Relaxed structures: GaP

The crystal structure of GaP was changed from zinc blende to NiAs type, wurtzite, rocksalt or R-3m. The composition was held, and the atoms and the lattice relaxed within each structure's symmetry.

GaP (P63/mmc), relaxed in PBE (VASP):
{"group": "P6_3/mmc", "cell": {"a": 3.618, "c": 6.123}, "sites": [["Ga", "2a", 0, 0, 0], ["P", "2c", "1/3", "2/3", 0.25]]}
